Relaxed structures: Ge

One point defect at a time was put into pure Ge: Ge vacancy; Ar interstitial. The perfect cell has 32 atoms. Its lattice was held, and the atoms relaxed.

A neutral Ge vacancy in Ge (Ia-3), 32-atom cell, relaxed in r2SCAN (VASP):
{"group": "R-3", "cell": {"a": 9.848, "c": 24.123}, "sites": [["Ge", "3a", 0, 0, 0], ["Ge", "6c", 0, 0, 0.1968], ["Ge", "6c", 0, 0, 0.2974], ["Ge", "6c", 0, 0, 0.4491], ["Ge", "18f", 0.026, 0.2509, 0.0606], ["Ge", "18f", 0.0324, 0.2632, 0.3156], ["Ge", "18f", 0.034, 0.2695, 0.8139], ["Ge", "18f", 0.0387, 0.2728, 0.5672]]}

A neutral Ar interstitial in Ge (Ia-3), 32-atom cell, relaxed in r2SCAN (VASP):
{"group": "C2", "cell": {"a": 13.927, "b": 13.927, "c": 9.848, "beta": 135.0}, "sites": [["Ar", "2a", 0, 0.5651, 0], ["Ge", "4c", 0.0005, 0.0642, 0.1282], ["Ge", "4c", 0.0256, 0.8078, 0.649], ["Ge", "4c", 0.029, 0.2998, 0.6496], ["Ge", "4c", 0.0805, 0.5479, 0.3509], ["Ge", "4c", 0.117, 0.2126, 0.3341], ["Ge", "4c", 0.12, 0.7874, 0.14], ["Ge", "4c", 0.1232, 0.45, 0.8292], ["Ge", "4c", 0.1245, 0.3189, 0.1457], ["Ge", "4c", 0.1264, 0.0552, 0.6429], ["Ge", "4c", 0.1358, 0.9558, 0.854], ["Ge", "4c", 0.136, 0.714, 0.3751], ["Ge", "4c", 0.1621, 0.5469, 0.6683], ["Ge", "4c", 0.1762, 0.9429, 0.2908], ["Ge", "4c", 0.2259, 0.1983, 0.8562], ["Ge", "4c", 0.2292, 0.7038, 0.846], ["Ge", "4c", 0.2491, 0.4496, 0.3945]]}

A neutral Ar interstitial in Ge (Ia-3), 32-atom cell, relaxed in PBEsol (GPAW):
{"group": "C2", "cell": {"a": 13.897, "b": 13.897, "c": 9.826, "beta": 135.0}, "sites": [["Ar", "2a", 0, 0.5706, 0], ["Ge", "4c", 0.0078, 0.0761, 0.8807], ["Ge", "4c", 0.02, 0.806, 0.645], ["Ge", "4c", 0.0307, 0.2984, 0.6523], ["Ge", "4c", 0.0952, 0.5322, 0.3565], ["Ge", "4c", 0.1153, 0.2243, 0.3171], ["Ge", "4c", 0.1214, 0.7895, 0.1463], ["Ge", "4c", 0.1247, 0.4413, 0.8568], ["Ge", "4c", 0.1253, 0.0612, 0.6377], ["Ge", "4c", 0.1263, 0.9574, 0.8444], ["Ge", "4c", 0.1281, 0.3314, 0.1191], ["Ge", "4c", 0.1344, 0.5449, 0.6545], ["Ge", "4c", 0.1417, 0.7064, 0.3852], ["Ge", "4c", 0.1782, 0.9525, 0.2851], ["Ge", "4c", 0.2216, 0.9351, 0.5834], ["Ge", "4c", 0.2304, 0.6979, 0.8469], ["Ge", "4c", 0.2328, 0.1981, 0.8643]]}
